Relaxed structures: BiNbO4

In BiNbO4, every Bi atom was replaced by In or Sb. Each began in the structure of BiNbO4, and the atoms and the lattice relaxed within its symmetry.

InNbO4 (Pban), unstable to distortion according to a learned potential, relaxed in PBE (GPAW):
{"group": "Pban", "origin": 2, "cell": {"a": 5.088, "b": 5.516, "c": 5.065}, "sites": [["In", "2b", 0.25, 0.75, 0], ["Nb", "2d", 0.25, 0.25, 0.5], ["O", "8m", 0.0286, 0.0814, 0.261]]}

InNbO4 (Pnna), held on the lattice of BiNbO4, relaxed in PBE (GPAW):
{"group": "Pnna", "cell": {"a": 5.794, "b": 11.803, "c": 5.063}, "sites": [["In", "4c", 0.25, 0, 0.6624], ["Nb", "4d", 0.1077, 0.75, 0.25], ["O", "8e", 0.0305, 0.6046, 0.0778], ["O", "8e", 0.2044, 0.1855, 0.9959]]}
